Relaxed structures: Ni3Si

In Ni3Si, every Si atom was replaced by Al or Ge. Each began in the structure of Ni3Si, and the atoms and the lattice relaxed within its symmetry.

Ni3Ge (Pm-3m), relaxed in LDA (CP2K):
{"group": "Pm-3m", "cell": {"a": 3.486}, "sites": [["Ge", "1a", 0, 0, 0], ["Ni", "3c", 0, 0.5, 0.5]]}

Ni3Ge (Pm-3m), held on the lattice of Ni3Si, spin-polarized, relaxed in PBEsol (VASP):
{"group": "Pm-3m", "cell": {"a": 3.462}, "sites": [["Ge", "1a", 0, 0, 0], ["Ni", "3c", 0, 0.5, 0.5]]}
